Relaxed structures: TaNbVN3

In TaNbVN3, every Ta atom was replaced by Ti, Zr or Hf. Each began in the structure of TaNbVN3, and the atoms and the lattice relaxed within its symmetry.

TaNbVN3 (Cm), relaxed in PBEsol:
{"group": "Cm", "cell": {"a": 7.463, "b": 2.88, "c": 5.688, "beta": 102.28}, "sites": [["N", "2a", 0.1111, 0, 0.7752], ["N", "2a", 0.274, 0.5, 0.4413], ["N", "2a", 0.4475, 0, 0.1189], ["Nb", "2a", 0.3882, 0, 0.7143], ["Ta", "2a", 0.2228, 0.5, 0.0626], ["V", "2a", 0.0564, 0, 0.3876]]}

TaNbVN3 (Cm), relaxed in r2SCAN+SOC:
{"group": "Cm", "cell": {"a": 7.502, "b": 2.895, "c": 5.72, "beta": 102.28}, "sites": [["N", "2a", 0.1112, 0, 0.7767], ["N", "2a", 0.2743, 0.5, 0.4407], ["N", "2a", 0.4472, 0, 0.118], ["Nb", "2a", 0.388, 0, 0.7143], ["Ta", "2a", 0.2228, 0.5, 0.0632], ["V", "2a", 0.0566, 0, 0.3871]]}

TiNbVN3 (Cm), relaxed in PBEsol:
{"group": "Cm", "cell": {"a": 7.342, "b": 2.849, "c": 5.62, "beta": 103.26}, "sites": [["N", "2a", 0.1114, 0, 0.7742], ["N", "2a", 0.2742, 0.5, 0.4387], ["N", "2a", 0.4477, 0, 0.1199], ["Nb", "2a", 0.3896, 0, 0.719], ["Ti", "2a", 0.2236, 0.5, 0.0643], ["V", "2a", 0.0534, 0, 0.3839]]}

TiNbVN3 (Cm), relaxed in r2SCAN+SOC:
{"group": "Cm", "cell": {"a": 7.384, "b": 2.869, "c": 5.659, "beta": 103.36}, "sites": [["N", "2a", 0.1114, 0, 0.7749], ["N", "2a", 0.2745, 0.5, 0.4387], ["N", "2a", 0.4475, 0, 0.1191], ["Nb", "2a", 0.3896, 0, 0.7185], ["Ti", "2a", 0.2237, 0.5, 0.0653], ["V", "2a", 0.0534, 0, 0.3836]]}

ZrNbVN3 (Cm), relaxed in PBEsol:
{"group": "Cm", "cell": {"a": 7.542, "b": 2.938, "c": 5.792, "beta": 103.14}, "sites": [["N", "2a", 0.1063, 0, 0.7607], ["N", "2a", 0.2762, 0.5, 0.4486], ["N", "2a", 0.4509, 0, 0.1264], ["Nb", "2a", 0.3889, 0, 0.7086], ["V", "2a", 0.0536, 0, 0.3924], ["Zr", "2a", 0.224, 0.5, 0.0633]]}

ZrNbVN3 (Cm), relaxed in r2SCAN+SOC:
{"group": "Cm", "cell": {"a": 7.589, "b": 2.96, "c": 5.834, "beta": 103.2}, "sites": [["N", "2a", 0.1061, 0, 0.7619], ["N", "2a", 0.277, 0.5, 0.4485], ["N", "2a", 0.4505, 0, 0.125], ["Nb", "2a", 0.389, 0, 0.7074], ["V", "2a", 0.0535, 0, 0.3928], ["Zr", "2a", 0.2239, 0.5, 0.0643]]}

HfNbVN3 (Cm), relaxed in PBEsol:
{"group": "Cm", "cell": {"a": 7.518, "b": 2.929, "c": 5.764, "beta": 103.03}, "sites": [["Hf", "2a", 0.2239, 0.5, 0.0636], ["N", "2a", 0.1075, 0, 0.7645], ["N", "2a", 0.276, 0.5, 0.4465], ["N", "2a", 0.4496, 0, 0.1241], ["Nb", "2a", 0.3891, 0, 0.7094], ["V", "2a", 0.054, 0, 0.3919]]}

HfNbVN3 (Cm), relaxed in r2SCAN+SOC:
{"group": "Cm", "cell": {"a": 7.557, "b": 2.948, "c": 5.801, "beta": 103.1}, "sites": [["Hf", "2a", 0.2237, 0.5, 0.0647], ["N", "2a", 0.1075, 0, 0.7665], ["N", "2a", 0.2768, 0.5, 0.4459], ["N", "2a", 0.4489, 0, 0.1224], ["Nb", "2a", 0.3891, 0, 0.7085], ["V", "2a", 0.054, 0, 0.392]]}

ZrNbVN3 (Cm), held on the lattice of TaNbVN3, relaxed in r2SCAN:
{"group": "Cm", "cell": {"a": 7.502, "b": 2.896, "c": 5.721, "beta": 102.28}, "sites": [["N", "2a", 0.1064, 0, 0.7619], ["N", "2a", 0.2756, 0.5, 0.4481], ["N", "2a", 0.4512, 0, 0.1258], ["Nb", "2a", 0.3893, 0, 0.7086], ["V", "2a", 0.0536, 0, 0.392], ["Zr", "2a", 0.224, 0.5, 0.0635]]}

ZrNbVN3 (Cm), held on the lattice of TaNbVN3, relaxed in PBEsol:
{"group": "Cm", "cell": {"a": 7.463, "b": 2.88, "c": 5.688, "beta": 102.28}, "sites": [["N", "2a", 0.1066, 0, 0.7609], ["N", "2a", 0.275, 0.5, 0.4483], ["N", "2a", 0.4514, 0, 0.1268], ["Nb", "2a", 0.3893, 0, 0.7097], ["V", "2a", 0.0537, 0, 0.3917], ["Zr", "2a", 0.224, 0.5, 0.0627]]}

ZrNbVN3 (Cm), held on the lattice of TaNbVN3, relaxed in r2SCAN+SOC:
{"group": "Cm", "cell": {"a": 7.502, "b": 2.895, "c": 5.72, "beta": 102.28}, "sites": [["N", "2a", 0.1064, 0, 0.7619], ["N", "2a", 0.2756, 0.5, 0.4481], ["N", "2a", 0.4512, 0, 0.1257], ["Nb", "2a", 0.3893, 0, 0.7087], ["V", "2a", 0.0535, 0, 0.392], ["Zr", "2a", 0.2239, 0.5, 0.0636]]}
